Relaxed structures: MgZn5Se4Te2

Films of MgZn5Se4Te2 with (10-10) faces were cut to different thicknesses. Each has the bulk's composition, and bare surfaces. Indices refer to the conventional cell of the ordered crystal (P31m). The in-plane lattice was held at the bulk's, and all atoms relaxed.

The (10-10) surface of MgZn5Se4Te2 (P31m), 6.2 Å film, relaxed in HSE06:
12
Lattice="7.2106 0 0 0 6.8287 0 0 0 17.2151" pbc="T T F"
Te 0.15 0.913 6.302
Se 4.731 4.335 6.43
Zn 6.824 3.341 6.976
Zn 5.141 6.618 6.982
Zn 1.197 0.098 8.608
Se 3.631 0.855 8.608
Mg 3.611 3.517 8.608
Se 1.133 4.382 8.608
Zn 6.824 3.341 10.239
Zn 5.141 6.618 10.233
Se 4.731 4.335 10.785
Te 0.15 0.913 10.913

The (10-10) surface of MgZn5Se4Te2 (P31m), 6.2 Å film, relaxed in PBEsol:
12
Lattice="7.1297 0 0 0 6.7638 0 0 0 17.2151" pbc="T T F"
Te 0.149 0.909 6.324
Se 4.684 4.299 6.419
Zn 6.737 3.305 7.024
Zn 5.097 6.547 7.032
Zn 1.158 0.097 8.608
Se 3.567 0.835 8.608
Mg 3.594 3.487 8.608
Se 1.125 4.355 8.608
Zn 6.737 3.305 10.191
Zn 5.097 6.547 10.183
Se 4.684 4.299 10.797
Te 0.149 0.909 10.892

The (10-10) surface of MgZn5Se4Te2 (P31m), 6.2 Å film, relaxed in r2SCAN:
12
Lattice="7.172 0 0 0 6.8038 0 0 0 17.2151" pbc="T T F"
Te 0.148 0.914 6.312
Se 4.713 4.324 6.435
Zn 6.782 3.325 7.002
Zn 5.122 6.589 7.011
Zn 1.18 0.097 8.608
Se 3.602 0.846 8.608
Mg 3.594 3.499 8.608
Se 1.128 4.374 8.608
Zn 6.782 3.325 10.213
Zn 5.122 6.589 10.205
Se 4.713 4.324 10.78
Te 0.148 0.914 10.903

The (10-10) surface of MgZn5Se4Te2 (P31m), 12.4 Å film, relaxed in HSE06:
24
Lattice="7.2106 0 0 0 6.8287 0 0 0 23.3934" pbc="T T F"
Te 0.118 0.876 6.207
Se 4.775 4.285 6.445
Zn 6.84 3.262 7.048
Zn 5.17 6.561 7.026
Zn 1.25 0.002 8.416
Mg 3.6 3.439 8.545
Se 3.606 0.813 8.557
Se 1.156 4.336 8.622
Te 0.002 0.93 10.594
Zn 4.734 6.821 10.613
Zn 7.199 3.598 10.701
Se 4.813 4.341 10.678
Zn 3.594 3.598 12.692
Se 1.208 4.341 12.716
Te 3.607 0.93 12.799
Zn 1.129 6.821 12.78
Se 0.001 0.813 14.837
Mg 7.205 3.439 14.848
Se 4.762 4.336 14.772
Zn 4.855 0.002 14.978
Zn 3.234 3.262 16.345
Zn 1.565 6.561 16.367
Se 1.17 4.285 16.949
Te 3.723 0.876 17.186

The (10-10) surface of MgZn5Se4Te2 (P31m), 12.4 Å film, relaxed in PBEsol:
24
Lattice="7.1297 0 0 0 6.7638 0 0 0 23.3934" pbc="T T F"
Te 0.118 0.87 6.27
Se 4.725 4.245 6.464
Zn 6.75 3.226 7.123
Zn 5.124 6.486 7.103
Zn 1.218 0.002 8.463
Se 3.554 0.789 8.593
Mg 3.572 3.406 8.577
Se 1.136 4.305 8.66
Te 0.002 0.93 10.613
Zn 4.685 6.76 10.622
Zn 7.122 3.563 10.712
Se 4.774 4.31 10.702
Zn 3.557 3.563 12.681
Se 1.209 4.31 12.692
Te 3.567 0.93 12.78
Zn 1.12 6.76 12.771
Se 4.701 4.305 14.733
Se 7.119 0.789 14.8
Mg 0.007 3.406 14.816
Zn 4.783 0.002 14.93
Zn 3.185 3.226 16.27
Zn 1.559 6.486 16.29
Se 1.16 4.245 16.93
Te 3.683 0.87 17.123

The (10-10) surface of MgZn5Se4Te2 (P31m), 12.4 Å film, relaxed in r2SCAN:
24
Lattice="7.172 0 0 0 6.8038 0 0 0 23.3934" pbc="T T F"
Te 0.118 0.876 6.236
Se 4.757 4.274 6.466
Zn 6.799 3.248 7.084
Zn 5.151 6.533 7.066
Zn 1.235 0.001 8.437
Se 3.582 0.803 8.573
Mg 3.582 3.423 8.562
Se 1.146 4.326 8.639
Te 0.001 0.93 10.604
Zn 4.71 6.794 10.617
Zn 7.16 3.583 10.705
Se 4.791 4.329 10.69
Zn 3.574 3.583 12.688
Se 1.205 4.329 12.703
Te 3.587 0.93 12.789
Zn 1.124 6.794 12.776
Se 7.168 0.803 14.82
Mg 7.168 3.423 14.831
Se 4.732 4.326 14.754
Zn 4.821 0.001 14.956
Zn 3.213 3.248 16.309
Zn 1.565 6.533 16.328
Se 1.171 4.274 16.928
Te 3.704 0.876 17.158

The (10-10) surface of MgZn5Se4Te2 (P31m), 18.5 Å film, relaxed in HSE06:
36
Lattice="7.2106 0 0 0 6.8287 0 0 0 29.5717" pbc="T T F"
Te 0.132 0.855 6.171
Se 4.785 4.258 6.428
Zn 6.852 3.237 7.026
Zn 5.182 6.54 6.979
Zn 1.255 6.809 8.384
Se 3.611 0.795 8.497
Mg 3.61 3.422 8.534
Se 1.163 4.315 8.603
Zn 4.742 6.8 10.543
Te 0.007 0.909 10.563
Zn 7.198 3.576 10.677
Se 4.815 4.323 10.676
Te 3.591 0.924 12.702
Zn 3.594 3.584 12.71
Se 1.211 4.325 12.696
Zn 1.133 6.798 12.763
Se 7.2 0.809 14.786
Mg 7.187 3.413 14.786
Se 4.754 4.325 14.786
Zn 4.889 6.793 14.786
Zn 1.133 6.798 16.809
Te 3.591 0.924 16.869
Zn 3.594 3.584 16.862
Se 1.211 4.325 16.876
Zn 7.198 3.576 18.894
Se 4.815 4.323 18.896
Te 0.007 0.909 19.008
Zn 4.742 6.8 19.029
Mg 3.61 3.422 21.037
Se 1.163 4.315 20.969
Se 3.611 0.795 21.074
Zn 1.255 6.809 21.188
Zn 6.852 3.237 22.546
Zn 5.182 6.54 22.593
Se 4.785 4.258 23.144
Te 0.132 0.855 23.401

The (10-10) surface of MgZn5Se4Te2 (P31m), 18.5 Å film, relaxed in PBEsol:
36
Lattice="7.1297 0 0 0 6.7638 0 0 0 29.5717" pbc="T T F"
Te 0.13 0.848 6.269
Se 4.732 4.217 6.484
Zn 6.761 3.2 7.135
Zn 5.136 6.464 7.093
Zn 1.222 6.744 8.466
Se 3.558 0.771 8.569
Mg 3.582 3.389 8.605
Se 1.142 4.283 8.675
Te 0.006 0.908 10.616
Zn 4.691 6.74 10.589
Zn 7.12 3.542 10.722
Se 4.774 4.293 10.738
Te 3.553 0.921 12.725
Zn 3.555 3.549 12.732
Se 1.21 4.292 12.705
Zn 1.125 6.734 12.782
Se 7.121 0.783 14.786
Mg 7.106 3.377 14.786
Se 4.683 4.291 14.786
Zn 4.83 6.729 14.786
Te 3.553 0.921 16.846
Zn 3.555 3.549 16.839
Zn 1.125 6.734 16.79
Se 1.21 4.292 16.867
Zn 7.12 3.542 18.85
Se 4.774 4.293 18.834
Te 0.006 0.908 18.956
Zn 4.691 6.74 18.983
Se 1.142 4.283 20.896
Se 3.558 0.771 21.002
Mg 3.582 3.389 20.967
Zn 1.222 6.744 21.106
Zn 6.761 3.2 22.437
Zn 5.136 6.464 22.479
Se 4.732 4.217 23.088
Te 0.13 0.848 23.303

The (10-10) surface of MgZn5Se4Te2 (P31m), 18.5 Å film, relaxed in r2SCAN:
36
Lattice="7.172 0 0 0 6.8038 0 0 0 29.5717" pbc="T T F"
Te 0.131 0.856 6.216
Se 4.766 4.248 6.466
Zn 5.164 6.512 7.036
Zn 6.812 3.223 7.078
Zn 1.24 6.784 8.421
Se 3.587 0.785 8.531
Mg 3.592 3.406 8.568
Se 1.154 4.305 8.637
Te 0.006 0.908 10.589
Zn 4.717 6.774 10.565
Zn 7.159 3.561 10.698
Se 4.793 4.312 10.705
Te 3.572 0.922 12.713
Zn 3.574 3.569 12.721
Se 1.208 4.313 12.701
Zn 1.128 6.771 12.773
Se 7.161 0.797 14.786
Mg 7.148 3.397 14.786
Se 4.721 4.313 14.786
Zn 4.86 6.767 14.786
Zn 1.128 6.771 16.799
Te 3.572 0.922 16.859
Zn 3.574 3.569 16.851
Se 1.208 4.313 16.871
Zn 7.159 3.561 18.874
Se 4.793 4.312 18.867
Te 0.006 0.908 18.983
Zn 4.717 6.774 19.007
Se 1.154 4.305 20.935
Se 3.587 0.785 21.041
Mg 3.592 3.406 21.004
Zn 1.24 6.784 21.15
Zn 6.812 3.223 22.494
Zn 5.164 6.512 22.535
Se 4.766 4.248 23.106
Te 0.131 0.856 23.356
